Relaxed structures from a DFT study of GaN (P63mc) with Zn on 1.39% of the Ga sites (6.1×10²⁰ cm⁻³); periodic array of neutral dopants, at the undoped r2SCAN lattice

They can include metastable forms, forms that only their symmetry keeps from distorting, and reference structures, such as a clean host or a free molecule. Many lattices were held, and may come from another functional.

A doped cell (71 Ga, 72 N and 1 Zn atoms), relaxed in r2SCAN on the undoped crystal's lattice:
144
Lattice="0 11.0292 0 -9.5516 5.5146 0 0 0 15.5533" pbc="T T T"
Ga 0 1.838 0.002
Ga -4.776 4.596 0.001
Ga -3.184 7.353 0.001
Ga 0 7.352 0.001
Ga -4.775 10.11 0.001
Ga -6.368 12.867 0.001
N -3.186 1.841 1.947
N -1.595 4.596 1.947
N -6.366 7.355 1.947
N -7.957 10.111 1.947
N -1.591 10.107 1.947
N -7.961 15.622 1.947
N 0 1.838 1.951
N -4.777 4.596 1.955
N -3.184 7.353 1.954
N 0 7.351 1.955
N -4.774 10.111 1.955
N -6.368 12.867 1.954
Ga -1.593 0.919 2.602
Ga -6.371 3.678 2.595
Ga -3.183 3.676 2.592
Ga 0 3.677 2.602
Ga -7.959 6.433 2.602
Ga -4.778 6.436 2.595
Ga -1.592 6.431 2.595
Ga -6.369 9.191 2.592
Ga -3.181 9.192 2.595
Ga 0 9.192 2.592
Ga -7.959 11.945 2.595
Ga -4.773 11.95 2.595
N -3.184 3.676 4.546
N 0 3.732 4.523
N -7.911 6.406 4.523
N -4.769 6.434 4.547
N -1.596 6.44 4.547
N -6.368 9.191 4.546
N -3.187 9.185 4.547
N 0 9.191 4.546
N -4.783 11.949 4.547
N -1.64 11.92 4.523
N -7.956 11.954 4.547
N -6.364 14.699 4.547
Ga -3.174 1.833 5.183
Zn 0 1.838 5.196
Ga -7.959 4.606 5.183
Ga -4.775 4.595 5.184
Ga -1.582 4.59 5.183
Ga -6.377 7.347 5.183
Ga -3.184 7.353 5.189
Ga 0 7.353 5.184
Ga -7.969 10.105 5.183
Ga -4.776 10.11 5.184
Ga -1.592 10.121 5.183
Ga -6.368 12.867 5.189
N -7.958 4.595 7.139
N -4.775 4.595 7.138
N -1.591 4.597 7.139
N -6.367 7.352 7.139
N -3.184 7.353 7.141
N 0 7.354 7.138
N -7.96 10.111 7.139
N -4.777 10.11 7.138
N -1.593 10.11 7.139
N -6.368 12.867 7.141
N -3.185 12.866 7.139
N 0 1.838 7.201
Ga -1.582 0.925 7.778
Ga -6.369 3.678 7.776
Ga -3.181 3.675 7.775
Ga 0 3.665 7.778
Ga -7.969 6.439 7.778
Ga -4.778 6.434 7.776
Ga -1.591 6.432 7.776
Ga -6.371 9.189 7.775
Ga -3.183 9.193 7.776
Ga 0 9.195 7.775
Ga -7.961 11.946 7.776
Ga -4.773 11.948 7.776
N -6.367 3.676 9.73
N -3.184 3.676 9.73
N 0 3.684 9.739
N -7.953 6.43 9.739
N -4.775 6.434 9.73
N -1.592 6.435 9.73
N -6.368 9.191 9.73
N -3.185 9.19 9.73
N 0 9.191 9.73
N -7.959 11.949 9.73
N -4.777 11.948 9.73
N -1.598 11.945 9.739
Ga -3.185 1.838 10.37
Ga 0 1.838 10.359
Ga -7.959 4.595 10.37
Ga -4.776 4.595 10.367
Ga -1.592 4.596 10.37
Ga -6.367 7.353 10.37
Ga -3.184 7.353 10.368
Ga 0 7.353 10.367
Ga -7.959 10.111 10.37
Ga -4.776 10.11 10.367
Ga -1.592 10.11 10.37
Ga -6.368 12.867 10.368
N -3.185 1.839 12.324
N 0 1.838 12.318
N -4.776 4.596 12.321
N -1.593 4.596 12.324
N -6.366 7.354 12.324
N -3.184 7.353 12.322
N 0 7.352 12.321
N -7.958 10.111 12.324
N -4.775 10.111 12.321
N -1.592 10.109 12.324
N -6.368 12.867 12.322
N -7.96 15.623 12.324
Ga -1.591 0.92 12.958
Ga -6.367 3.676 12.961
Ga -3.185 3.677 12.96
Ga 0 3.675 12.958
Ga -7.961 6.434 12.958
Ga -4.775 6.434 12.961
Ga -1.592 6.434 12.961
Ga -6.367 9.192 12.96
Ga -3.184 9.191 12.961
Ga 0 9.19 12.96
Ga -7.96 11.949 12.961
Ga -4.776 11.948 12.961
N -1.592 0.919 14.912
N -6.367 3.676 14.914
N -3.185 3.677 14.913
N 0 3.676 14.912
N -7.96 6.434 14.912
N -4.775 6.433 14.914
N -1.592 6.435 14.914
N -6.366 9.192 14.913
N -3.185 9.191 14.914
N 0 9.19 14.913
N -7.96 11.949 14.914
N -4.777 11.948 14.914
Ga -3.184 1.839 15.551
Ga -7.96 4.596 15.551
Ga -1.592 4.595 15.551
Ga -6.368 7.353 15.551
Ga -7.959 10.11 15.551
Ga -1.591 10.11 15.551
